Relaxed structures: FePt2

The outermost plane of Fe on both faces of a (10-10) film of FePt2 was replaced by Cr, Mn or Ru. The film has 18 atoms in its cell. They relaxed, at the in-plane lattice that an earlier step gave it.

A (10-10) film of FePt2, about 13 Å thick, spin-polarized, relaxed in PBEsol:
18
Lattice="7.3324 0 0 0 2.7198 0 0 0 23.9867" pbc="T T F"
Pt 5.005 0 6.558
Pt 2.603 1.36 6.85
Fe 7.292 1.36 6.805
Pt 1.007 0 8.79
Fe 3.639 0 8.787
Pt 5.833 1.36 8.858
Pt 2.584 1.36 10.714
Fe 0.022 1.36 10.926
Pt 5.011 0 11.147
Pt 1.345 0 12.84
Fe 3.689 1.36 13.061
Pt 6.25 1.36 13.273
Pt 2.167 1.36 15.129
Pt 4.673 0 15.196
Fe 7.305 0 15.199
Pt 6.269 1.36 17.137
Fe 3.625 1.36 17.182
Pt 1.339 0 17.429

A (10-10) film of FePt2, about 13 Å thick, spin-polarized, relaxed in r2SCAN:
18
Lattice="7.3324 0 0 0 2.7198 0 0 0 23.9867" pbc="T T F"
Pt 5.004 0 6.447
Pt 2.592 1.36 6.74
Fe 7.278 1.36 6.746
Pt 1.008 0 8.739
Fe 3.629 0 8.708
Pt 5.82 1.36 8.821
Pt 2.603 1.36 10.675
Fe 0.032 1.36 10.909
Pt 5.029 0 11.15
Pt 1.363 0 12.837
Fe 3.698 1.36 13.078
Pt 6.269 1.36 13.312
Pt 4.674 0 15.248
Pt 2.154 1.36 15.166
Fe 7.295 0 15.279
Fe 3.612 1.36 17.241
Pt 6.259 1.36 17.246
Pt 1.338 0 17.539

A (10-10) film of FePt2, about 13 Å thick, with Cr for the outermost Fe, spin-polarized, relaxed in PBEsol:
18
Lattice="7.3324 0 0 0 2.7198 0 0 0 23.8715" pbc="T T F"
Pt 5.01 0 6.476
Cr 7.257 1.36 6.705
Pt 2.597 1.36 6.786
Pt 1.011 0 8.709
Fe 3.651 0 8.722
Pt 5.849 1.36 8.82
Pt 2.583 1.36 10.646
Fe 0.026 1.36 10.881
Pt 5.01 0 11.097
Pt 1.344 0 12.775
Fe 3.692 1.36 12.99
Pt 6.25 1.36 13.225
Fe 7.317 0 15.15
Pt 2.183 1.36 15.051
Pt 4.677 0 15.162
Pt 6.263 1.36 17.086
Cr 3.591 1.36 17.167
Pt 1.344 0 17.395

A (10-10) film of FePt2, about 13 Å thick, with Cr for the outermost Fe, spin-polarized, relaxed in r2SCAN:
18
Lattice="7.3324 0 0 0 2.7198 0 0 0 23.8715" pbc="T T F"
Pt 4.993 0 6.387
Cr 7.272 1.36 6.555
Pt 2.61 1.36 6.688
Pt 1.01 0 8.661
Fe 3.633 0 8.661
Pt 5.823 1.36 8.773
Pt 2.596 1.36 10.617
Fe 0.032 1.36 10.851
Pt 5.026 0 11.095
Pt 1.36 0 12.776
Fe 3.699 1.36 13.021
Pt 6.263 1.36 13.254
Pt 2.156 1.36 15.099
Pt 4.676 0 15.21
Fe 7.3 0 15.211
Pt 6.276 1.36 17.183
Cr 3.606 1.36 17.316
Pt 1.327 0 17.485

A (10-10) film of FePt2, about 13 Å thick, with Mn for the outermost Fe, spin-polarized, relaxed in PBEsol:
18
Lattice="7.3324 0 0 0 2.7198 0 0 0 23.8715" pbc="T T F"
Pt 4.996 0 6.495
Mn 7.283 1.36 6.646
Pt 2.622 1.36 6.799
Pt 1.002 0 8.713
Fe 3.644 0 8.737
Pt 5.838 1.36 8.807
Pt 2.579 1.36 10.653
Fe 0.024 1.36 10.872
Pt 5.008 0 11.093
Pt 1.342 0 12.779
Fe 3.69 1.36 12.999
Pt 6.246 1.36 13.218
Fe 7.31 0 15.135
Pt 2.171 1.36 15.064
Pt 4.668 0 15.158
Pt 6.288 1.36 17.072
Mn 3.617 1.36 17.225
Pt 1.329 0 17.376

A (10-10) film of FePt2, about 13 Å thick, with Mn for the outermost Fe, spin-polarized, relaxed in r2SCAN:
18
Lattice="7.3324 0 0 0 2.7198 0 0 0 23.8715" pbc="T T F"
Pt 5 0 6.396
Mn 7.286 1.36 6.558
Pt 2.628 1.36 6.703
Pt 0.997 0 8.66
Fe 3.627 0 8.67
Pt 5.811 1.36 8.764
Pt 2.592 1.36 10.619
Fe 0.029 1.36 10.849
Pt 5.026 0 11.092
Pt 1.36 0 12.78
Fe 3.696 1.36 13.023
Pt 6.258 1.36 13.252
Pt 2.144 1.36 15.107
Pt 4.664 0 15.212
Fe 7.293 0 15.201
Pt 6.294 1.36 17.168
Mn 3.62 1.36 17.313
Pt 1.334 0 17.476

A (10-10) film of FePt2, about 13 Å thick, with Ru for the outermost Fe, spin-polarized, relaxed in PBEsol:
18
Lattice="7.3324 0 0 0 2.7198 0 0 0 23.8715" pbc="T T F"
Pt 4.986 0 6.465
Ru 7.259 1.36 6.689
Pt 2.605 1.36 6.78
Pt 1.043 0 8.735
Fe 3.658 0 8.714
Pt 5.853 1.36 8.833
Pt 2.574 1.36 10.649
Fe 0.013 1.36 10.872
Pt 5.006 0 11.088
Pt 1.34 0 12.784
Fe 3.68 1.36 13
Pt 6.24 1.36 13.223
Pt 2.186 1.36 15.038
Pt 4.709 0 15.137
Fe 7.324 0 15.158
Pt 6.271 1.36 17.092
Ru 3.592 1.36 17.182
Pt 1.32 0 17.406

A (10-10) film of FePt2, about 13 Å thick, with Ru for the outermost Fe, spin-polarized, relaxed in r2SCAN (doubtful):
18
Lattice="7.3324 0 0 0 2.7198 0 0 0 23.8715" pbc="T T F"
Pt 4.967 0 6.351
Pt 2.614 1.36 6.646
Ru 7.282 1.36 6.602
Fe 3.635 0 8.642
Pt 1.034 0 8.702
Pt 5.832 1.36 8.772
Pt 2.599 1.36 10.614
Fe 0.02 1.36 10.844
Pt 5.013 0 11.089
Pt 1.346 0 12.782
Fe 3.686 1.36 13.028
Pt 6.265 1.36 13.258
Pt 2.166 1.36 15.1
Pt 4.7 0 15.17
Fe 7.301 0 15.229
Pt 6.28 1.36 17.225
Ru 3.615 1.36 17.27
Pt 1.301 0 17.52
